Computed properties of TiGeSi4N8 (Pm)

This crystal was derived from SnGeSi4N8 (Pm; itself made from Si3N4 by substitution) by replacing Sn by Zr, then replacing Zr by Ti.

How was it computed?
The geometry is from PBEsol (420 eV cutoff) under symmetry constraints. Values from the machine-learned potential PET-MAD-S 1.6 and r2SCAN follow a separate relaxation.

Computing times, on virtual CPUs of a shared Intel Xeon (Granite Rapids) server
Method | k-points | One run
PBEsol | 4×8×4 | 2 min on 1 CPU
r2SCAN | 4×8×4 | 2 min on 1 CPU
PET-MAD-S 1.6 | n/a | under 1 s on 1 CPU
One run is the wall time to compute the 14-atom cell from scratch, at fixed geometry with those k-points, plus any analysis of its bands, orbitals and charges, which differs between methods.

In PBEsol, the conduction edge lies off the points of symmetry and was only roughly located, which at times puts the electron mass 10% or more off.

What does the calculation predict?
Property | PBEsol | PET-MAD-S 1.6 | r2SCAN
Band gap (eV) | 2.06 | n/a | 2.40
Formation energy (eV/atom) | −1.032 | −1.130 | −1.098
Volume per atom (Å³) | 11.30 | 11.26 | 11.26
Bulk modulus (GPa) | n/a | 207 | n/a
Harmonic-mean electron mass (m_e) | 1.399 | n/a | 1.434

In PBEsol the gap is indirect; the valence edge is mainly N p; the conduction edge is mainly Ti d. The tight-binding model GFN1-xTB disagrees on the band gap, giving 1.24 eV.

What is known of its stability?
At 0 K, PBEsol finds no imaginary vibration at the zone centre.

Where are the atoms?
The crystal is monoclinic, Pm (No. 6), with a = 7.771 Å, b = 2.975 Å, c = 7.813 Å, β = 118.9°. Its sites are N 1a (0.676, 0, 0.339), 1b (0.315, 1/2, 0.654), 1a (0.295, 0, 0.333), 1b (0.329, 1/2, 0.015), 1b (0.971, 1/2, 0.303), 1a (0.029, 0, 0.703), 1b (0.705, 1/2, 0.660), 1a (0.681, 0, 0.992); Si 1b (0.167, 1/2, 0.763), 1b (0.226, 1/2, 0.404), 1a (0.772, 0, 0.591), 1a (0.834, 0, 0.242); Ge 1a (0.408, 0, 0.172); Ti 1b (0.591, 1/2, 0.829).